Relaxed structures: TaAg2Al3

In TaAg2Al3, every Ag atom was replaced by Cu, Ru or Rh. Each began in the structure of TaAg2Al3, and the atoms and the lattice relaxed within its symmetry.

TaAg2Al3 (P4mm), relaxed in PBEsol:
{"group": "P4mm", "cell": {"a": 2.806, "c": 12.427}, "sites": [["Ag", "1a", 0, 0, 0.3284], ["Ag", "1b", 0.5, 0.5, 0.8325], ["Al", "1a", 0, 0, 0.6675], ["Al", "1a", 0, 0, 0.9971], ["Al", "1b", 0.5, 0.5, 0.1678], ["Ta", "1b", 0.5, 0.5, 0.5067]]}

TaCu2Al3 (P4mm), unstable to distortion according to a learned potential, relaxed in PBEsol:
{"group": "P4mm", "cell": {"a": 2.764, "c": 11.34}, "sites": [["Al", "1a", 0, 0, 0.6803], ["Al", "1a", 0, 0, 0.9831], ["Al", "1b", 0.5, 0.5, 0.1777], ["Cu", "1a", 0, 0, 0.3269], ["Cu", "1b", 0.5, 0.5, 0.8319], ["Ta", "1b", 0.5, 0.5, 0.5]]}

TaRu2Al3 (P4mm), relaxed in PBEsol:
{"group": "P4mm", "cell": {"a": 3.066, "c": 9.121}, "sites": [["Al", "1a", 0, 0, 0.6913], ["Al", "1a", 0, 0, 0.9899], ["Al", "1b", 0.5, 0.5, 0.1643], ["Ru", "1a", 0, 0, 0.3105], ["Ru", "1b", 0.5, 0.5, 0.8533], ["Ta", "1b", 0.5, 0.5, 0.4908]]}

TaRh2Al3 (P4mm), relaxed in PBEsol:
{"group": "P4mm", "cell": {"a": 2.987, "c": 9.684}, "sites": [["Al", "1a", 0, 0, 0.6898], ["Al", "1a", 0, 0, 0.9883], ["Al", "1b", 0.5, 0.5, 0.1694], ["Rh", "1a", 0, 0, 0.3028], ["Rh", "1b", 0.5, 0.5, 0.8494], ["Ta", "1b", 0.5, 0.5, 0.5003]]}

TaRh2Al3 (P4mm), held on the lattice of TaAg2Al3, relaxed in r2SCAN:
{"group": "P4mm", "cell": {"a": 2.808, "c": 12.564}, "sites": [["Al", "1a", 0, 0, 0.6731], ["Al", "1a", 0, 0, 0.9357], ["Al", "1b", 0.5, 0.5, 0.2248], ["Rh", "1a", 0, 0, 0.3475], ["Rh", "1b", 0.5, 0.5, 0.8102], ["Ta", "1b", 0.5, 0.5, 0.5087]]}

TaRh2Al3 (P4mm), held on the lattice of TaAg2Al3, relaxed in PBEsol:
{"group": "P4mm", "cell": {"a": 2.806, "c": 12.427}, "sites": [["Al", "1a", 0, 0, 0.6744], ["Al", "1a", 0, 0, 0.9433], ["Al", "1b", 0.5, 0.5, 0.2168], ["Rh", "1a", 0, 0, 0.345], ["Rh", "1b", 0.5, 0.5, 0.8147], ["Ta", "1b", 0.5, 0.5, 0.5058]]}
